Computed properties of Mo5CuAl2 (P-4m2)

The starting structure is that of Mo3Al (Pm-3n), with 1/6 of the Mo replaced by Cu in one ordered arrangement.

Method
Our DFT code relaxed the cell in r2SCAN, with our DFT code's soft PAW datasets, plane waves to 500 eV, Gaussian smearing of 0.1 eV. A copy was also relaxed with PBEsol (our DFT code).

Computing times, on virtual CPUs of a shared AMD EPYC server
Method | k-points | One run
r2SCAN (our DFT code) | 8×8×8 | 91 s on 1 CPU
PBEsol (our DFT code) | 8×8×8 | 62 s on 1 CPU
r2SCAN-L (VASP) | 8×8×8 | not given
r2SCAN+SOC (our DFT code) | 8×8×8 | 82 s on 2 CPUs
HISS (our DFT code) | 7×7×7 | 88 s on 6 CPUs
HSE06 (our DFT code) | 7×7×7 | 82 s on 6 CPUs
One run is the wall time to compute the 8-atom cell from scratch, at fixed geometry with those k-points, plus any analysis of its bands, orbitals and charges, which differs between methods.

The resistivity is only the part that phonons cause in a perfect, ordered crystal, by the Boltzmann equation with harmonic phonons and no thermal expansion. In tests, half of 74 compounds measured 1.1 to 2 times r2SCAN's value, or 1.2 to 2.1 times PBEsol's, in part from their defects. A quarter measured more, carbides often several times as much, and a few about a third less than was computed. With a mean free path under about 3 nm a real metal's resistivity begins to saturate. That is left out, and may be why PBEsol puts titanium's and vanadium's about 25% high. Vanadium's is 60% high in r2SCAN, which makes its coupling too strong. The mean over directions is the inverse of the mean conductivity, and is near a polycrystal's value.

Structure
{"space_group": "P-4m2 (No. 115)", "abc_angstrom": [4.876, 4.876, 5.022], "angles": [90, 90, 90], "sites": [["Al", "2g", 0, 0.5, 0.232], ["Cu", "1a", 0, 0, 0], ["Mo", "4k", 0.5, 0.2478, 0.2645], ["Mo", "1d", 0, 0, 0.5]]}

Stability
At 0 K, r2SCAN finds no imaginary vibration in a supercell of 144 atoms.

Properties
Method | Formation energy (eV/atom) | Volume per atom (Å³) | Resistivity from phonons at 300 K (mean over directions), in μΩ cm | Bulk modulus (GPa)
r2SCAN | −0.039 | 14.93 | 102.3 | n/a
PBEsol | −0.026 | 14.70 | 111.8 | 213

It has no band gap in r2SCAN, and the states at the Fermi level are mainly Mo d. It has none in HISS or HSE06 either. The force field EAM disagrees on the volume per atom, giving 16.29 Å³.